Relaxed structures: Pb2ScTaO6

One point defect at a time was put into Pb2ScTaO6: Ta-on-Pb antisite; Sc interstitial. The perfect cell has 30 atoms. Its lattice was held, and the atoms relaxed.

A neutral Ta-on-Pb antisite in Pb2ScTaO6 (Amm2), 30-atom cell, spin-polarized, relaxed in PBE (VASP):
30
Lattice="0 0 -5.9497 -8.1832 0 0 0 8.7736 2.9749" pbc="T T T"
Pb -1.911 0 -5.949
O -3.856 4.509 -4.391
O -0.124 4.544 -4.344
O -3.98 1.646 -4.086
O -8.114 1.824 -4.035
Ta -0.124 0 -3.459
O -6.213 0 -3.188
Pb -2.321 3.132 -3.079
Pb -5.928 3.009 -3.049
Sc -3.99 0 -2.922
Sc -4.145 5.97 -2.882
O -1.925 6.091 -2.827
O -1.861 0 -2.69
Ta -8.169 5.716 -2.747
O -6.171 5.462 -2.566
O -0.124 4.23 -1.369
O -3.856 4.265 -1.416
Ta -6.416 0 -1.246
O -4.841 1.305 -1.201
O -8.114 6.95 -1.061
O -3.98 7.128 -1.111
O -7.679 1.401 -0.753
Pb -2.321 5.641 -0.104
Pb -5.928 5.765 -0.074
O -1.925 2.682 0.148
Sc -4.145 2.804 0.093
Ta -8.169 3.057 0.228
O -6.171 3.312 0.408
O -4.841 7.468 1.774
O -7.679 7.373 2.222

A neutral Sc interstitial in Pb2ScTaO6 (Amm2), 30-atom cell, relaxed in PBE (VASP):
{"group": "Amm2", "cell": {"a": 8.183, "b": 17.547, "c": 5.95}, "sites": [["O", "4c", 0.2352, 0, 0.4401], ["O", "4d", 0, 0.0799, 0.7269], ["O", "4d", 0, 0.1094, 0.247], ["O", "4d", 0, 0.2365, 0.6692], ["O", "4e", 0.5, 0.0805, 0.1778], ["O", "4e", 0.5, 0.0832, 0.6876], ["O", "4e", 0.5, 0.2409, 0.679], ["O", "8f", 0.2377, 0.1718, 0.9281], ["Pb", "4c", 0.1728, 0, 0.0325], ["Pb", "8f", 0.267, 0.165, 0.516], ["Sc", "2b", 0.5, 0, 0.4282], ["Sc", "2b", 0.5, 0, 0.9228], ["Sc", "4e", 0.5, 0.1727, 0.9657], ["Ta", "2a", 0, 0, 0.5], ["Ta", "4d", 0, 0.1741, 0.9824]]}
